Crystal record: La3NiIn3Ge2 (P-62m)

The starting structure is a calculated one from the Alexandria database (agm002296984).

The geometry is from r2SCAN (VASP, 500 eV cutoff) under symmetry constraints. Values from PBEsol (VASP) and the machine-learned potential MACE-MPA-0 follow a separate relaxation.

Computing times, on virtual CPUs of a shared Intel Xeon server
Method | k-points | One run
r2SCAN (VASP) | 5×5×7 | 4.7 min on 6 CPUs
PBEsol (VASP) | 5×5×7 | 3.7 min on 2 CPUs
MACE-MPA-0 | n/a | under 1 s on 1 CPU
One run is the wall time to compute the 9-atom cell from scratch, at fixed geometry with those k-points, plus any analysis of its bands, orbitals and charges, which differs between methods.

The properties listed below are for a state with no moment on Ni. The density of states is a broadened average over interpolated bands, and can be 20% or more from the value at the Fermi level itself.

The crystal is hexagonal (P-62m). Its primitive cell in JSON:
{"lattice_angstrom": [[7.553, 0.0, 0.0], [-3.7765, 6.5411, 0.0], [0.0, 0.0, 4.4408]], "species": ["Ni", "Ge", "Ge", "In", "In", "In", "La", "La", "La"], "fractional": [[0.0, 0.0, 0.0], [0.6667, 0.3333, 0.5], [0.3333, 0.6667, 0.5], [0.0, 0.2326, 0.5], [0.2326, 0.0, 0.5], [0.7674, 0.7674, 0.5], [0.0, 0.5987, 0.0], [0.5987, 0.0, 0.0], [0.4013, 0.4013, 0.0]]}

At 0 K, MACE-MPA-0 finds no imaginary vibration in a supercell of 18 atoms.

Property | Method and value
Formation energy (eV/atom) | r2SCAN gives −0.743, PBEsol gives −0.680, MACE-MPA-0 gives −0.654
Volume per atom (Å³) | r2SCAN gives 24.38, PBEsol gives 23.47, MACE-MPA-0 gives 24.58
Bulk modulus (GPa) | MACE-MPA-0 gives 62
Density of states at E_F (states/eV per atom) | r2SCAN gives 0.56, PBEsol gives 0.54

It has no band gap in r2SCAN, and the states at the Fermi level are mainly La d and Ni d. PBEsol in the program GPAW has no result, as it didn't converge within the allowed steps.